Relaxed structures: Mg3AuN

One point defect at a time was put into Mg3AuN: N vacancy; Au-on-Mg antisite. The perfect cell has 40 atoms. Its lattice was held, and the atoms relaxed.

Mg3AuN (Pm-3m), relaxed in PBEsol:
{"group": "Pm-3m", "cell": {"a": 4.227}, "sites": [["Au", "1a", 0, 0, 0], ["Mg", "3c", 0, 0.5, 0.5], ["N", "1b", 0.5, 0.5, 0.5]]}

A neutral N vacancy in Mg3AuN (Pm-3m), 40-atom cell, relaxed in r2SCAN:
{"group": "Pm-3m", "cell": {"a": 8.458}, "sites": [["Au", "8g", 0.2438, 0.2438, 0.2438], ["Mg", "6e", 0, 0, 0.2561], ["Mg", "6f", 0.2509, 0.5, 0.5], ["Mg", "12h", 0, 0.2506, 0.5], ["N", "1b", 0.5, 0.5, 0.5], ["N", "3c", 0, 0.5, 0.5], ["N", "3d", 0, 0, 0.5]]}

A neutral N vacancy in Mg3AuN (Pm-3m), 40-atom cell, relaxed in PBEsol:
{"group": "Pm-3m", "cell": {"a": 8.455}, "sites": [["Au", "8g", 0.2441, 0.2441, 0.2441], ["Mg", "6e", 0, 0, 0.2554], ["Mg", "6f", 0.2507, 0.5, 0.5], ["Mg", "12h", 0, 0.2505, 0.5], ["N", "1b", 0.5, 0.5, 0.5], ["N", "3c", 0, 0.5, 0.5], ["N", "3d", 0, 0, 0.5]]}

A neutral Au-on-Mg antisite in Mg3AuN (Pm-3m), 40-atom cell, relaxed in r2SCAN:
{"group": "P4/mmm", "cell": {"a": 8.458, "c": 8.458}, "sites": [["Au", "1a", 0, 0, 0], ["Au", "4j", 0.2517, 0.2517, 0], ["Au", "4k", 0.2491, 0.2491, 0.5], ["Mg", "1b", 0, 0, 0.5], ["Mg", "1c", 0.5, 0.5, 0], ["Mg", "1d", 0.5, 0.5, 0.5], ["Mg", "2e", 0, 0.5, 0.5], ["Mg", "2f", 0, 0.5, 0], ["Mg", "8s", 0, 0.2501, 0.2489], ["Mg", "8t", 0.2504, 0.5, 0.2513], ["N", "2g", 0, 0, 0.2542], ["N", "2h", 0.5, 0.5, 0.2497], ["N", "4i", 0, 0.5, 0.2486]]}

A neutral Au-on-Mg antisite in Mg3AuN (Pm-3m), 40-atom cell, relaxed in PBEsol:
{"group": "P4/mmm", "cell": {"a": 8.455, "c": 8.455}, "sites": [["Au", "1a", 0, 0, 0], ["Au", "4j", 0.2511, 0.2511, 0], ["Au", "4k", 0.249, 0.249, 0.5], ["Mg", "1b", 0, 0, 0.5], ["Mg", "1c", 0.5, 0.5, 0], ["Mg", "1d", 0.5, 0.5, 0.5], ["Mg", "2e", 0, 0.5, 0.5], ["Mg", "2f", 0, 0.5, 0], ["Mg", "8s", 0, 0.2499, 0.2478], ["Mg", "8t", 0.2503, 0.5, 0.251], ["N", "2g", 0, 0, 0.2534], ["N", "2h", 0.5, 0.5, 0.25], ["N", "4i", 0, 0.5, 0.2487]]}
